Relaxed structures: NbSTe

Sheets with different numbers of (0001) layers were taken from layered NbSTe, stacked as in the bulk. Indices refer to the conventional cell of the ordered crystal (R3m). Each sheet stands free in vacuum, and its atoms and in-plane lattice relaxed.

A sheet of NbSTe (R3m), 1 layer, relaxed in PBE+D3(BJ) (VASP):
3
Lattice="3.4816 0 0 -1.7408 3.0151 0 0 0 16.413" pbc="T T F"
Te 1.741 1.005 6.509
Nb 0 0 8.478
S 0 2.01 9.896

A sheet of NbSTe (R3m), 2 layers, relaxed in PBE+D3(BJ) (VASP):
6
Lattice="3.4682 0 0 -1.7341 3.0035 0 0 0 22.8036" pbc="T T F"
Te 1.734 1.001 6.496
Nb 0 0 8.466
S 0 2.002 9.901
Te 0 0 12.901
Nb 0 2.002 14.872
S 1.734 1.001 16.302

A sheet of NbSTe (R3m), 3 layers, relaxed in PBE+D3(BJ) (VASP):
9
Lattice="3.4639 0 0 -1.7319 2.9998 0 0 0 29.1943" pbc="T T F"
Te 1.732 1 6.489
Nb 0 0 8.461
S 0 2 9.897
Te 0 0 12.892
Nb 0 2 14.86
S 1.732 1 16.3
Te 0 2 19.296
Nb 1.732 1 21.269
S 0 0 22.701
